Crystal record: HfTaMoC3 (P-3m1)

HfTaMoC3 was derived from HfTaMoC3 (P3m1; itself made from TaC by substitution) by rearranging the Mo and Hf atoms into a pattern of space group P-3m1.

The geometry is from r2SCAN (VASP, 520 eV cutoff) under symmetry constraints. Values from PBEsol (Quantum ESPRESSO) and the machine-learned potential MACE-MPA-0 follow a separate relaxation.

Computing times, on virtual CPUs of a shared Intel Xeon server
Method | k-points | One run
r2SCAN (VASP) | 11×11×2 | not given
r2SCAN (GPAW) | 11×11×2 | not given
PBEsol (Quantum ESPRESSO) | 11×11×2 | 6.5 min on 8 CPUs
TPSS (Quantum ESPRESSO) | 11×11×2 | 7.2 min on 12 CPUs
MACE-MPA-0 | n/a | under 1 s on 1 CPU
One run is the wall time to compute the 12-atom cell from scratch, at fixed geometry with those k-points, plus any analysis of its bands, orbitals and charges, which differs between methods.

A machine-learned potential finds that this structure, once disturbed, distorts and gains at least 9 meV per atom. The formation energy's elemental references include diamond-cubic C. The density of states is a broadened average over interpolated bands, and can be 20% or more from the value at the Fermi level itself.

{"space_group": "P-3m1 (No. 164)", "abc_angstrom": [3.169, 3.169, 15.52], "angles": [90, 90, 120], "sites": [["C", "2d", 0.3333, 0.6667, 0.4198], ["C", "2d", 0.6667, 0.3333, 0.0832], ["C", "2c", 0, 0, 0.2584], ["Mo", "2d", 0.6667, 0.3333, 0.338], ["Hf", "2d", 0.3333, 0.6667, 0.1707], ["Ta", "1a", 0, 0, 0], ["Ta", "1b", 0, 0, 0.5]]}

Method | Formation energy (eV/atom) | Volume per atom (Å³) | Bulk modulus (GPa) | Density of states within 0.4 eV of E_F (states/eV per atom)
r2SCAN | −0.635 | 11.25 | n/a | 0.32
PBEsol | −0.574 | 11.03 | n/a | 0.33
MACE-MPA-0 | −0.542 | 11.30 | 330 | n/a

It has no band gap in r2SCAN, and the states at the Fermi level are mainly Mo d and Ta d.

At 0 K, MACE-MPA-0 finds it unstable, with imaginary vibration in a supercell of 48 atoms (down to 62i cm⁻¹).